Computed properties of Ti5VC3N3 (P3m1)

Ti5VC3N3 was built from Ti5NbC3N3 (P3m1; itself made from TiN by substitution) by replacing Nb by V.

Structure relaxed by r2SCAN in our DFT code. Relaxed separately: the hybrid HSE06 (our DFT code) and PBEsol (our DFT code).

Computing times, on virtual CPUs of a shared AMD EPYC server
Method | k-points | One run
r2SCAN (our DFT code) | 13×13×2 | 63 s on 1 CPU
r2SCAN (VASP) | 13×13×2 | not given
PBEsol (our DFT code) | 13×13×2 | 35 s on 1 CPU
r2SCAN+SOC (our DFT code) | 13×13×2 | 2 min on 1 CPU
HSE06 (our DFT code) | 12×12×2 | 76 s on 4 CPUs
HISS (our DFT code) | 12×12×2 | 86 s on 4 CPUs
One run is the wall time to compute the 12-atom cell from scratch, at fixed geometry with those k-points, plus any analysis of its bands, orbitals and charges, which differs between methods.

The formation energy's elemental references include diamond-cubic C. HSE06 tends to make a metal's bands too wide and its moments too large, so a GGA is often nearer to measurement. The density of states is a broadened average over interpolated bands, and can be 20% or more from the value at the Fermi level itself.

data_Ti5VC3N3
_symmetry_space_group_name_H-M 'P3m1'
_symmetry_Int_Tables_number 156
_cell_length_a 3.005
_cell_length_b 3.005
_cell_length_c 14.75
_cell_angle_alpha 90
_cell_angle_beta 90
_cell_angle_gamma 120
loop_
_atom_site_label
_atom_site_fract_x
_atom_site_fract_y
_atom_site_fract_z
C1 0 0 0.2526
C2 0.6667 0.3333 0.5791
C3 0.3333 0.6667 0.9156
N1 0.6667 0.3333 0.0843
N2 0.3333 0.6667 0.4198
N3 0 0 0.7474
Ti1 0 0 0.9992
Ti2 0.3333 0.6667 0.169
Ti3 0.6667 0.3333 0.3366
Ti4 0.3333 0.6667 0.6613
Ti5 0.6667 0.3333 0.8326
V1 0 0 0.5024

Property | r2SCAN | HSE06 | PBEsol
Formation energy (eV/atom) | −1.425 | −1.363 | −1.359
Volume per atom (Å³) | 9.61 | 9.44 | 9.41
Bulk modulus (GPa) | n/a | n/a | 292
Density of states within 0.4 eV of E_F (states/eV per atom) | 0.35 | 0.27 | 0.36
Shear modulus (GPa) | n/a | n/a | 211
Debye temperature from elasticity (K) | n/a | n/a | 972

It has no band gap in r2SCAN, and the states at the Fermi level are mainly Ti d and V d. It has none in HSE06 or HISS either.

At 0 K, the machine-learned potential PET-MAD-S 1.6 finds no imaginary vibration in a supercell of 48 atoms.